Mg6WTeO12 (R-3)

Mg6WTeO12 was derived from Mg3TeO6 (R-3) by replacing 50% of the Te by Se in an ordered pattern, then replacing Se by W.

r2SCAN: meta-GGA DFT (VASP), gave the structure
PBE0@PBE: hybrid DFT (GPAW), at the r2SCAN geometry
PBEsol: plane-wave DFT (VASP), relaxed for itself

Computing times, on virtual CPUs of a shared server
Method | k-points | One run
r2SCAN (VASP) | 4×4×4 | not given
r2SCAN (GPAW) | 4×4×4 | 13 min on 8 CPUs
PBEsol (VASP) | 4×4×4 | not given
mBJ (VASP) | 4×4×4 | not given
PBE0@PBE (GPAW) | 2×2×2 | 2.3 min on 4 CPUs
One run is the wall time to compute the 20-atom cell from scratch, at fixed geometry with those k-points, plus any analysis of its bands, orbitals and charges, which differs between methods.

Spin-orbit coupling is left out of the properties listed below, though the crystal holds Te and W.

Method | Band gap (eV) | Formation energy (eV/atom) | Volume per atom (Å³) | Mean static permittivity
r2SCAN | 3.91 | −2.599 | 10.90 | n/a
PBE0@PBE | 6.03 | n/a | n/a | n/a
PBEsol | 3.34 | −2.429 | 10.98 | 15.0

In r2SCAN the gap is nearly direct; the valence edge is mainly O p; the conduction edge is mainly W d.

At 0 K, PBEsol finds no imaginary vibration at the zone centre.

The crystal is trigonal (R-3). Its primitive cell in extended XYZ format, in Å:
20
Lattice="4.2811 2.4717 3.4324 -4.2811 2.4717 3.4324 0 -4.9433 3.4324" pbc="T T T"
O -0.599 -1.371 6.346
O 1.487 0.167 6.346
O -0.888 1.204 6.346
O 0.599 1.371 3.951
O -1.487 -0.167 3.951
O 0.888 -1.204 3.951
O 3.639 0.988 4.474
O -2.675 2.658 4.474
O 0.964 3.645 5.823
O 2.675 -2.658 5.823
O -3.639 -0.988 5.823
O -0.964 -3.645 4.474
Mg -1.322 1.679 2.976
Mg 2.115 0.305 2.976
Mg 0.794 1.984 7.322
Mg -2.115 -0.305 7.322
Mg 1.322 -1.679 7.322
Mg -0.794 -1.984 2.976
W 0 0 0
Te 0 0 5.149